Relaxed structures: W3MoSe8

The amount of Br in W3MoSe8 was varied, by putting it in place of one Se atom (site 4 of 4) in cells of 24 and 12 atoms. In each cell the atoms and the lattice relaxed.

W3MoSe8 (Pmm2), relaxed in r2SCAN+rVV10 (VASP):
{"group": "Pmm2", "cell": {"a": 3.301, "b": 13.149, "c": 5.719}, "sites": [["Mo", "1b", 0, 0.5, 0.1677], ["Se", "2g", 0, 0.1265, 0.1666], ["Se", "2g", 0, 0.3738, 0.833], ["Se", "2h", 0.5, 0.1265, 0.6666], ["Se", "2h", 0.5, 0.3734, 0.3338], ["W", "1a", 0, 0, 0.8333], ["W", "1c", 0.5, 0, 0.3333], ["W", "1d", 0.5, 0.5, 0.6656]]}

Br substituting for Se (site 4 of 4) in W3MoSe8 (Pmm2), 6.25% Br, spin-polarized, relaxed in PBE+D3(BJ) (VASP):
24
Lattice="0 6.5471 0 -5.6712 -3.2736 0.0007 -0.0016 0 12.7957" pbc="T T T"
Se -3.779 -1.639 1.687
Se -0.944 0 1.69
Se -3.779 1.639 1.687
Se -0.946 3.274 1.687
Br -4.718 0 4.619
Se -1.891 1.627 4.711
Se -4.731 3.274 4.723
Se -1.891 4.92 4.711
W -3.768 -1.645 6.414
Mo -0.953 0 6.413
W -3.768 1.645 6.414
Mo -0.971 3.274 6.412
Se -4.735 0 8.084
Se -1.898 1.647 8.108
Se -4.716 3.274 8.101
Se -1.898 4.9 8.108
Se -3.782 -1.636 11.103
Se -0.947 0 11.099
Se -3.782 1.636 11.103
Se -0.946 3.274 11.102
W -4.727 0 12.794
W -1.89 1.635 12.793
W -4.729 3.274 12.792
W -1.89 4.912 12.793

Br substituting for Se (site 4 of 4) in W3MoSe8 (Pmm2), 12.5% Br, relaxed in PBE+D3(BJ) (VASP):
12
Lattice="0 3.2728 0 5.6601 0 0.0039 -0.0088 0 -12.9939" pbc="T T T"
Se 4.713 0 -11.319
Se 1.894 1.636 -11.331
Br 0.917 0 -8.378
Se 3.734 1.636 -8.065
Mo 4.835 0 -6.448
W 1.742 1.636 -6.426
Se 3.735 1.636 -4.825
Se 0.976 0 -4.681
Se 4.728 0 -1.718
Se 1.9 1.636 -1.711
W 0.95 0 -0.022
W 3.791 1.636 -0.023

Br substituting for Se (site 4 of 4) in W3MoSe8 (Pmm2), 12.5% Br, relaxed in r2SCAN+rVV10 (VASP):
12
Lattice="0 3.2945 0 5.6943 0 0.0034 -0.0075 0 -13.3522" pbc="T T T"
Se 4.744 0 -11.697
Se 1.904 1.647 -11.705
Br 0.929 0 -8.563
Se 3.755 1.647 -8.222
Mo 4.873 0 -6.631
W 1.743 1.647 -6.61
Se 3.755 1.647 -5.029
Se 0.991 0 -4.884
Se 4.757 0 -1.687
Se 1.911 1.647 -1.682
W 0.957 0 -0.016
W 3.811 1.647 -0.016
